Relaxed structures: CoNiSi4

In CoNiSi4, one Si atom in 16 (10-fold site) was replaced by Al, Ga or Sb. All runs used one cell of 24 atoms, in which the atoms and the lattice relaxed.

Al substituting for Si (10-fold site) in CoNiSi4 (Pmmn), 1 in 16, relaxed in PBEsol (VASP):
24
Lattice="-3.7891 5.3598 0.0034 -3.7891 -5.3598 -0.0034 3.7891 0.0048 7.5422" pbc="T T T"
Si -1.895 -1.341 0.942
Ni -3.788 -0.01 0.932
Ni -0.001 -0.01 0.932
Si -5.684 1.32 0.94
Si -5.684 -1.337 0.989
Si -1.895 1.32 0.999
Co -1.895 -2.702 2.744
Co -1.895 2.678 2.826
Si -3.788 -1.352 2.866
Si -0.001 -1.352 2.866
Si -3.793 1.356 2.853
Si 0.004 1.356 2.853
Si -1.895 -3.989 4.679
Al -1.895 -1.328 4.693
Co -3.836 0.039 4.73
Co 0.047 0.039 4.73
Si -1.895 1.319 4.685
Si -1.895 4.041 4.684
Si -0.004 -4.011 6.576
Si 0.002 -1.336 6.567
Si 0.004 1.349 6.579
Ni -1.895 2.679 6.596
Si -0.002 4.023 6.57
Ni -1.895 -2.694 6.676

Ga substituting for Si (10-fold site) in CoNiSi4 (Pmmn), 1 in 16, relaxed in PBEsol (VASP):
24
Lattice="-3.7895 5.3585 0.0041 -3.7895 -5.3585 -0.0041 3.7895 0.0058 7.5488" pbc="T T T"
Si -1.895 -1.34 0.944
Ni -3.788 -0.007 0.933
Ni -0.001 -0.007 0.933
Si -5.684 1.323 0.943
Si -5.684 -1.335 0.987
Si -1.895 1.323 0.998
Co -1.895 -2.705 2.742
Co -1.895 2.677 2.828
Si -3.793 -1.349 2.862
Si 0.003 -1.349 2.862
Si -3.793 1.355 2.855
Si 0.003 1.355 2.855
Si -1.895 -3.999 4.682
Ga -1.895 -1.337 4.697
Co -3.837 0.043 4.735
Co 0.048 0.043 4.735
Si -1.895 1.327 4.69
Si -1.895 4.039 4.689
Si -0.004 -4.009 6.582
Si 0.007 -1.334 6.578
Si 0.004 1.35 6.586
Ni -1.895 2.678 6.604
Si -0.007 4.024 6.582
Ni -1.895 -2.695 6.686

Sb substituting for Si (10-fold site) in CoNiSi4 (Pmmn), 1 in 16, relaxed in PBEsol (VASP):
24
Lattice="-3.8163 5.3782 0.0032 -3.8163 -5.3782 -0.0032 3.8163 0.0045 7.6656" pbc="T T T"
Si -5.724 1.335 0.95
Si -5.724 -1.345 0.981
Si -1.908 -1.35 0.978
Ni -3.814 0.007 0.951
Ni -0.002 0.007 0.951
Si -1.908 1.336 1.016
Co -1.908 -2.731 2.773
Si -3.878 -1.342 2.835
Si 0.062 -1.342 2.835
Si -3.816 1.35 2.892
Si -0.001 1.35 2.892
Co -1.908 2.688 2.857
Si -1.908 -4.097 4.743
Sb -1.908 -1.364 4.776
Co -3.866 0.045 4.813
Co 0.05 0.045 4.813
Si -1.908 1.43 4.763
Si -1.908 4.037 4.759
Si -0.002 -4.037 6.695
Si 0.069 -1.323 6.745
Si 0.002 1.342 6.698
Ni -1.908 2.684 6.715
Si -0.069 4.055 6.748
Ni -1.908 -2.725 6.809
